Relaxed structures: BaRh2Zn

One point defect at a time was put into BaRh2Zn: Zn vacancy; Rh-on-Zn antisite; H interstitial. The perfect cell has 32 atoms. Its lattice was held, and the atoms relaxed.

BaRh2Zn (R3m), relaxed in PBEsol:
{"group": "R3m", "cell": {"a": 4.373, "c": 16.343}, "sites": [["Ba", "3a", 0, 0, 0.0011], ["Rh", "3a", 0, 0, 0.1851], ["Rh", "3a", 0, 0, 0.5071], ["Zn", "3a", 0, 0, 0.8148]]}

A neutral Zn vacancy in BaRh2Zn (R3m), 32-atom cell, relaxed in r2SCAN:
{"group": "R3m", "cell": {"a": 8.807, "c": 33.202}, "sites": [["Ba", "3a", 0, 0, 0.0078], ["Ba", "3a", 0, 0, 0.4987], ["Ba", "9b", 0.0002, 0.5001, 0.999], ["Ba", "9b", 0.1698, 0.3397, 0.8314], ["Rh", "3a", 0, 0, 0.2471], ["Rh", "3a", 0, 0, 0.4079], ["Rh", "3a", 0, 0, 0.7494], ["Rh", "3a", 0, 0, 0.9103], ["Rh", "9b", 0.0004, 0.5002, 0.2464], ["Rh", "9b", 0.0005, 0.5003, 0.9073], ["Rh", "9b", 0.0049, 0.5024, 0.7457], ["Rh", "9b", 0.1694, 0.3387, 0.7411], ["Zn", "3a", 0, 0, 0.5914], ["Zn", "9b", 0, 0.5, 0.0915], ["Zn", "9b", 0.0013, 0.5006, 0.5917]]}

A neutral Zn vacancy in BaRh2Zn (R3m), 32-atom cell, relaxed in PBEsol:
{"group": "R3m", "cell": {"a": 8.747, "c": 32.686}, "sites": [["Ba", "3a", 0, 0, 0.5008], ["Ba", "3a", 0, 0, 0.9924], ["Ba", "9b", 0.0069, 0.5034, 0.5016], ["Ba", "9b", 0.1668, 0.3336, 0.3338], ["Rh", "3a", 0, 0, 0.0904], ["Rh", "3a", 0, 0, 0.2513], ["Rh", "3a", 0, 0, 0.5922], ["Rh", "3a", 0, 0, 0.7532], ["Rh", "9b", 0.0048, 0.5024, 0.5925], ["Rh", "9b", 0.1668, 0.3337, 0.088], ["Rh", "9b", 0.1669, 0.3339, 0.4262], ["Rh", "9b", 0.1691, 0.3381, 0.5884], ["Zn", "3a", 0, 0, 0.4077], ["Zn", "9b", 0.1668, 0.3337, 0.2409], ["Zn", "9b", 0.1674, 0.3348, 0.7408]]}

A neutral Rh-on-Zn antisite in BaRh2Zn (R3m), 32-atom cell, relaxed in r2SCAN:
{"group": "R3m", "cell": {"a": 8.807, "c": 33.202}, "sites": [["Ba", "3a", 0, 0, 0.0022], ["Ba", "3a", 0, 0, 0.4997], ["Ba", "9b", 0.0005, 0.5002, 0.999], ["Ba", "9b", 0.1713, 0.3426, 0.8318], ["Rh", "3a", 0, 0, 0.0952], ["Rh", "3a", 0, 0, 0.2485], ["Rh", "3a", 0, 0, 0.408], ["Rh", "3a", 0, 0, 0.7481], ["Rh", "3a", 0, 0, 0.9089], ["Rh", "9b", 0.0003, 0.5001, 0.2467], ["Rh", "9b", 0.0003, 0.5001, 0.9079], ["Rh", "9b", 0.0036, 0.5018, 0.407], ["Rh", "9b", 0.1685, 0.3369, 0.0791], ["Zn", "3a", 0, 0, 0.5919], ["Zn", "9b", 0.0004, 0.5002, 0.0919], ["Zn", "9b", 0.0011, 0.5006, 0.5917]]}

A neutral Rh-on-Zn antisite in BaRh2Zn (R3m), 32-atom cell, relaxed in PBEsol:
{"group": "R3m", "cell": {"a": 8.747, "c": 32.686}, "sites": [["Ba", "3a", 0, 0, 0.4999], ["Ba", "3a", 0, 0, 0.998], ["Ba", "9b", 0.0103, 0.5052, 0.5014], ["Ba", "9b", 0.167, 0.334, 0.334], ["Rh", "3a", 0, 0, 0.0918], ["Rh", "3a", 0, 0, 0.2523], ["Rh", "3a", 0, 0, 0.5921], ["Rh", "3a", 0, 0, 0.752], ["Rh", "3a", 0, 0, 0.9049], ["Rh", "9b", 0.0033, 0.5016, 0.2547], ["Rh", "9b", 0.1668, 0.3336, 0.4256], ["Rh", "9b", 0.1668, 0.3336, 0.0873], ["Rh", "9b", 0.1683, 0.3366, 0.9267], ["Zn", "3a", 0, 0, 0.4072], ["Zn", "9b", 0.1668, 0.3336, 0.2406], ["Zn", "9b", 0.1673, 0.3346, 0.741]]}

A neutral H interstitial in BaRh2Zn (R3m), 32-atom cell, relaxed in r2SCAN:
33
Lattice="-4.4035 7.6271 0 4.4035 7.6271 0 -4.4035 -2.5424 -11.0673" pbc="T T T"
H -1.162 3.136 -9.752
Rh -4.373 10.075 -8.717
Rh -4.434 2.47 -8.611
Rh -2.243 3.761 -8.597
Rh -6.618 6.286 -8.632
Rh -2.221 6.303 -8.611
Rh -4.419 -0.068 -8.414
Rh -6.612 3.75 -8.385
Rh -4.418 7.549 -8.385
Zn -2.212 1.219 -8.065
Zn -0.026 5.004 -8.065
Zn -4.422 5.018 -8.035
Zn -2.208 8.825 -8.03
Ba -0.057 2.498 -5.611
Ba -2.239 6.334 -5.579
Ba -0.066 10.097 -5.579
Ba -2.232 13.924 -5.599
Rh -2.246 3.762 -3.108
Rh -4.447 7.574 -3.113
Rh -0.042 7.574 -3.081
Rh -2.244 11.39 -3.113
Rh -4.444 5.031 -2.91
Rh -0.043 5.033 -2.899
Rh -2.246 8.847 -2.908
Rh 2.158 8.846 -2.899
Zn -0.049 2.494 -2.547
Zn -2.244 6.304 -2.515
Zn 2.165 6.3 -2.518
Zn -0.043 10.117 -2.515
Ba -0.004 7.552 -0.056
Ba -4.405 7.65 -0.099
Ba -2.289 11.314 -0.099
Ba 2.134 11.403 -0.057

A neutral H interstitial in BaRh2Zn (R3m), 32-atom cell, relaxed in PBEsol:
33
Lattice="-4.3734 7.5749 0 4.3734 7.5749 0 -4.3734 -2.525 -10.8954" pbc="T T T"
H -1.157 3.116 -9.639
Rh -4.347 10.008 -8.588
Rh -4.406 2.455 -8.492
Rh -2.23 3.736 -8.471
Rh -6.575 6.245 -8.511
Rh -2.208 6.261 -8.492
Rh -4.391 -0.067 -8.3
Rh -6.568 3.726 -8.273
Rh -4.39 7.498 -8.273
Zn -2.199 1.213 -7.918
Zn -4.392 4.984 -7.882
Zn -0.03 4.971 -7.918
Zn -2.197 8.767 -7.878
Ba -0.058 2.482 -5.517
Ba -2.222 6.289 -5.485
Ba -0.064 10.027 -5.485
Ba -2.219 13.829 -5.501
Rh -2.23 3.736 -3.072
Rh -4.415 7.521 -3.078
Rh -2.227 11.311 -3.078
Rh -0.04 7.521 -3.045
Rh -2.228 1.209 -2.874
Rh -4.412 4.996 -2.88
Rh -0.041 4.998 -2.874
Rh -2.229 8.786 -2.881
Zn -0.048 2.476 -2.485
Zn -2.227 6.259 -2.45
Zn -0.041 10.047 -2.45
Zn 2.152 6.256 -2.448
Ba -4.366 7.607 -0.09
Ba -2.277 11.225 -0.09
Ba -0.002 7.499 -0.046
Ba 2.121 11.324 -0.048
